Relaxed structures: SrMgNiPdSi2

The Pd and Ni atoms of SrMgNiPdSi2 were arranged in different patterns on the sites that they share. All patterns used one cell of 12 atoms with 4 of these sites, and the atoms and the lattice relaxed.

SrMgNiPdSi2 (P2/m), relaxed in r2SCAN (VASP):
{"group": "P2/m", "cell": {"a": 7.265, "b": 4.187, "c": 7.277, "beta": 90.21}, "sites": [["Mg", "1c", 0, 0, 0.5], ["Mg", "1h", 0.5, 0.5, 0.5], ["Ni", "2n", 0.1659, 0.5, 0.6395], ["Pd", "2m", 0.3345, 0, 0.334], ["Si", "2m", 0.3199, 0, 0.6938], ["Si", "2n", 0.151, 0.5, 0.3087], ["Sr", "1a", 0, 0, 0], ["Sr", "1e", 0.5, 0.5, 0]]}

SrMgNiPdSi2 (P2/m), relaxed in PBEsol (VASP):
{"group": "P2/m", "cell": {"a": 7.184, "b": 4.175, "c": 7.238, "beta": 90.2}, "sites": [["Mg", "1d", 0.5, 0, 0], ["Mg", "1h", 0.5, 0.5, 0.5], ["Ni", "2n", 0.3571, 0.5, 0.8334], ["Pd", "2m", 0.3321, 0, 0.3345], ["Si", "2m", 0.3041, 0, 0.6796], ["Si", "2n", 0.3066, 0.5, 0.1517], ["Sr", "1a", 0, 0, 0], ["Sr", "1f", 0, 0.5, 0.5]]}

SrMgNiPdSi2 (Cm), relaxed in r2SCAN (VASP):
{"group": "Cm", "cell": {"a": 7.259, "b": 4.214, "c": 7.262, "beta": 90.11}, "sites": [["Mg", "2a", 0.5, 0.5, 0.4884], ["Ni", "2a", 0.3338, 0, 0.3544], ["Pd", "2a", 0.1667, 0.5, 0.6597], ["Si", "2a", 0.1657, 0.5, 0.3048], ["Si", "2a", 0.3339, 0, 0.6903], ["Sr", "2a", 0.4999, 0.5, 0.0025]]}

SrMgNiPdSi2 (Cm), relaxed in PBEsol (VASP):
{"group": "Cm", "cell": {"a": 7.234, "b": 4.2, "c": 7.169, "beta": 90.11}, "sites": [["Mg", "2a", 0.5, 0.5, 0.4888], ["Ni", "2a", 0.3336, 0, 0.3514], ["Pd", "2a", 0.1668, 0.5, 0.6613], ["Si", "2a", 0.1659, 0.5, 0.3028], ["Si", "2a", 0.3338, 0, 0.6929], ["Sr", "2a", 0, 0, 0.0028]]}

SrMgNiPdSi2 (P21/m), relaxed in PBEsol (VASP):
{"group": "P2_1/m", "cell": {"a": 7.191, "b": 4.179, "c": 7.224, "beta": 90.08}, "sites": [["Mg", "2e", 0.4964, 0.25, 0.2502], ["Ni", "2e", 0.3571, 0.25, 0.9169], ["Pd", "2e", 0.3339, 0.75, 0.4169], ["Si", "2e", 0.3002, 0.25, 0.5984], ["Si", "2e", 0.3083, 0.75, 0.0715], ["Sr", "2e", 0.0032, 0.25, 0.2465]]}
